Computed properties of Sc2Co3Pt (R-3m)

The starting structure is a calculated one from the Alexandria database (agm005840463).

The geometry is from PBEsol (our DFT code, 420 eV cutoff) under symmetry constraints. Single-point runs followed with r2SCAN (VASP) and TASK (VASP). Values from the machine-learned potential MACE-MPA-0 follow a separate relaxation.

Computing times, on virtual CPUs of a shared AMD EPYC server
Method | k-points | One run
PBEsol (our DFT code) | 10×10×10 | 80 s on 1 CPU
r2SCAN (VASP) | 10×10×10 | not given
TASK (VASP) | 10×10×10 | not given
HSE12s (our DFT code) | 10×10×10 | 73 s on 16 CPUs
HSE06 (our DFT code) | 10×10×10 | 71 s on 16 CPUs
MACE-MPA-0 | n/a | under 1 s on 1 CPU
PBEsol+DMFT (w2dynamics) | 10×10×10 | not given
One run is the wall time to compute the 6-atom cell from scratch, at fixed geometry with those k-points, plus any analysis of its bands, orbitals and charges, which differs between methods. DMFT's k-points and times are for primitive cells, which can have fewer atoms, and one run covers its bands and all the iterations of its loop.

TASK is a meta-GGA for band gaps, whose exchange depends strongly on the kinetic energy density, with LDA correlation. The density of states is a broadened average over interpolated bands, and can be 20% or more from the value at the Fermi level itself. Bulk Sc2Co3Pt was computed with parallel spins. At its relaxed geometry under PBEsol, one antiparallel start ends about 20 meV per magnetic atom higher, and no other order was tried. The k-mesh alone can make changes of about 3% in the density of states, so its trend here is hardly resolved.

The crystal is trigonal (R-3m). Its primitive cell in POSCAR format:
Sc2Co3Pt
1.0
2.3991 1.3851 4.2281
-2.3991 1.3851 4.2281
0 -2.7702 4.2281
Sc Co Pt
2 3 1
Direct
0.3811 0.3811 0.3811
0.6189 0.6189 0.6189
0 0 0.5
0.5 0 0
0 0.5 0
0 0 0

Property | Method and value
Formation energy (eV/atom) | PBEsol gives −0.575, MACE-MPA-0 gives −0.552
Bulk modulus (GPa) | PBEsol gives 168, MACE-MPA-0 gives 157
Density of states within 0.4 eV of E_F (states/eV per atom) | PBEsol gives 1.02, r2SCAN gives 0.63, TASK gives 0.64
Shear modulus (GPa) | PBEsol gives 73, MACE-MPA-0 gives 59

At 0 K, PBEsol finds no imaginary vibration at the zone centre.